Relaxed structures: SrMgPd2Ga

In SrMgPd2Ga, every Mg atom was replaced by Al, Zn or Ag. Each began in the structure of SrMgPd2Ga, and the atoms and the lattice relaxed within its symmetry.

SrMgPd2Ga (I-4m2), relaxed in vdW-DF3-opt2 (Quantum ESPRESSO):
{"group": "I-4m2", "cell": {"a": 4.234, "c": 11.571}, "sites": [["Ga", "2d", 0, 0.5, 0.75], ["Mg", "2c", 0, 0.5, 0.25], ["Pd", "4e", 0, 0, 0.3818], ["Sr", "2a", 0, 0, 0]]}

SrMgPd2Ga (I-4m2), relaxed in rVV10 (VASP):
{"group": "I-4m2", "cell": {"a": 4.288, "c": 11.8}, "sites": [["Ga", "2d", 0, 0.5, 0.75], ["Mg", "2c", 0, 0.5, 0.25], ["Pd", "4e", 0, 0, 0.3817], ["Sr", "2a", 0, 0, 0]]}

SrMgPd2Ga (I-4m2), relaxed in r2SCAN+rVV10 (VASP) (doubtful: the k-mesh, or the interpolation on it, may be too coarse):
{"group": "I-4m2", "cell": {"a": 4.239, "c": 11.478}, "sites": [["Ga", "2d", 0, 0.5, 0.75], ["Mg", "2c", 0, 0.5, 0.25], ["Pd", "4e", 0, 0, 0.3809], ["Sr", "2a", 0, 0, 0]]}

SrAlPd2Ga (I-4m2), relaxed in rVV10 (VASP):
{"group": "I-4m2", "cell": {"a": 4.305, "c": 11.349}, "sites": [["Al", "2c", 0, 0.5, 0.25], ["Ga", "2d", 0, 0.5, 0.75], ["Pd", "4e", 0, 0, 0.3749], ["Sr", "2a", 0, 0, 0]]}

SrAlPd2Ga (I-4m2), relaxed in r2SCAN+rVV10 (VASP):
{"group": "I-4m2", "cell": {"a": 4.24, "c": 11.114}, "sites": [["Al", "2c", 0, 0.5, 0.25], ["Ga", "2d", 0, 0.5, 0.75], ["Pd", "4e", 0, 0, 0.3742], ["Sr", "2a", 0, 0, 0]]}

SrZnPd2Ga (I-4m2), relaxed in rVV10 (VASP):
{"group": "I-4m2", "cell": {"a": 4.365, "c": 11.054}, "sites": [["Ga", "2d", 0, 0.5, 0.75], ["Pd", "4e", 0, 0, 0.3758], ["Sr", "2a", 0, 0, 0], ["Zn", "2c", 0, 0.5, 0.25]]}

SrZnPd2Ga (I-4m2), relaxed in r2SCAN+rVV10 (VASP):
{"group": "I-4m2", "cell": {"a": 4.307, "c": 10.719}, "sites": [["Ga", "2d", 0, 0.5, 0.75], ["Pd", "4e", 0, 0, 0.3738], ["Sr", "2a", 0, 0, 0], ["Zn", "2c", 0, 0.5, 0.25]]}

SrZnPd2Ga (I-4m2), relaxed in HSE06 (our DFT code) (doubtful: differences from other cells or methods may come from unequal k-meshes, smearings or other settings):
{"group": "I-4m2", "cell": {"a": 4.342, "c": 10.866}, "sites": [["Ga", "2d", 0, 0.5, 0.75], ["Pd", "4e", 0, 0, 0.3732], ["Sr", "2a", 0, 0, 0], ["Zn", "2c", 0, 0.5, 0.25]]}

SrAgPd2Ga (I-4m2), relaxed in PBEsol (our DFT code) (doubtful: two programs disagree under PBEsol):
{"group": "I-4m2", "cell": {"a": 4.236, "c": 11.368}, "sites": [["Ag", "2c", 0, 0.5, 0.25], ["Ga", "2d", 0, 0.5, 0.75], ["Pd", "4e", 0, 0, 0.3851], ["Sr", "2a", 0, 0, 0]]}

SrAgPd2Ga (I-4m2), relaxed in vdW-DF3-opt2 (Quantum ESPRESSO):
{"group": "I-4m2", "cell": {"a": 4.259, "c": 11.488}, "sites": [["Ag", "2c", 0, 0.5, 0.25], ["Ga", "2d", 0, 0.5, 0.75], ["Pd", "4e", 0, 0, 0.3856], ["Sr", "2a", 0, 0, 0]]}

SrAgPd2Ga (I-4m2), relaxed in rVV10 (VASP):
{"group": "I-4m2", "cell": {"a": 4.329, "c": 11.716}, "sites": [["Ag", "2c", 0, 0.5, 0.25], ["Ga", "2d", 0, 0.5, 0.75], ["Pd", "4e", 0, 0, 0.3861], ["Sr", "2a", 0, 0, 0]]}

SrAgPd2Ga (I-4m2), relaxed in r2SCAN+rVV10 (VASP):
{"group": "I-4m2", "cell": {"a": 4.291, "c": 11.277}, "sites": [["Ag", "2c", 0, 0.5, 0.25], ["Ga", "2d", 0, 0.5, 0.75], ["Pd", "4e", 0, 0, 0.3836], ["Sr", "2a", 0, 0, 0]]}

SrAgPd2Ga (I-4m2), relaxed in HSE06 (our DFT code) (doubtful: differences from other cells or methods may come from unequal k-meshes, smearings or other settings):
{"group": "I-4m2", "cell": {"a": 4.286, "c": 11.601}, "sites": [["Ag", "2c", 0, 0.5, 0.25], ["Ga", "2d", 0, 0.5, 0.75], ["Pd", "4e", 0, 0, 0.3841], ["Sr", "2a", 0, 0, 0]]}

SrAlPd2Ga (I-4m2), held on the lattice of SrMgPd2Ga, relaxed in r2SCAN (our DFT code) (doubtful: the k-mesh, or the interpolation on it, may be too coarse):
{"group": "I-4m2", "cell": {"a": 4.258, "c": 11.509}, "sites": [["Al", "2c", 0, 0.5, 0.25], ["Ga", "2d", 0, 0.5, 0.75], ["Pd", "4e", 0, 0, 0.3724], ["Sr", "2a", 0, 0, 0]]}

SrAlPd2Ga (I-4m2), held on the lattice of SrMgPd2Ga, relaxed in PBEsol (our DFT code):
{"group": "I-4m2", "cell": {"a": 4.224, "c": 11.445}, "sites": [["Al", "2c", 0, 0.5, 0.25], ["Ga", "2d", 0, 0.5, 0.75], ["Pd", "4e", 0, 0, 0.3746], ["Sr", "2a", 0, 0, 0]]}

SrAlPd2Ga (I-4m2), held on the lattice of SrMgPd2Ga, relaxed in rVV10 (VASP):
{"group": "I-4m2", "cell": {"a": 4.288, "c": 11.799}, "sites": [["Al", "2c", 0, 0.5, 0.25], ["Ga", "2d", 0, 0.5, 0.75], ["Pd", "4e", 0, 0, 0.3746], ["Sr", "2a", 0, 0, 0]]}

SrAlPd2Ga (I-4m2), held on the lattice of SrMgPd2Ga, relaxed in r2SCAN+rVV10 (VASP) (doubtful: the k-mesh, or the interpolation on it, may be too coarse):
{"group": "I-4m2", "cell": {"a": 4.239, "c": 11.478}, "sites": [["Al", "2c", 0, 0.5, 0.25], ["Ga", "2d", 0, 0.5, 0.75], ["Pd", "4e", 0, 0, 0.3733], ["Sr", "2a", 0, 0, 0]]}

SrAlPd2Ga (I-4m2), held on the lattice of SrMgPd2Ga, relaxed in HSE06 (our DFT code) (doubtful: the k-mesh, or the interpolation on it, may be too coarse):
{"group": "I-4m2", "cell": {"a": 4.315, "c": 11.405}, "sites": [["Al", "2c", 0, 0.5, 0.25], ["Ga", "2d", 0, 0.5, 0.75], ["Pd", "4e", 0, 0, 0.3703], ["Sr", "2a", 0, 0, 0]]}
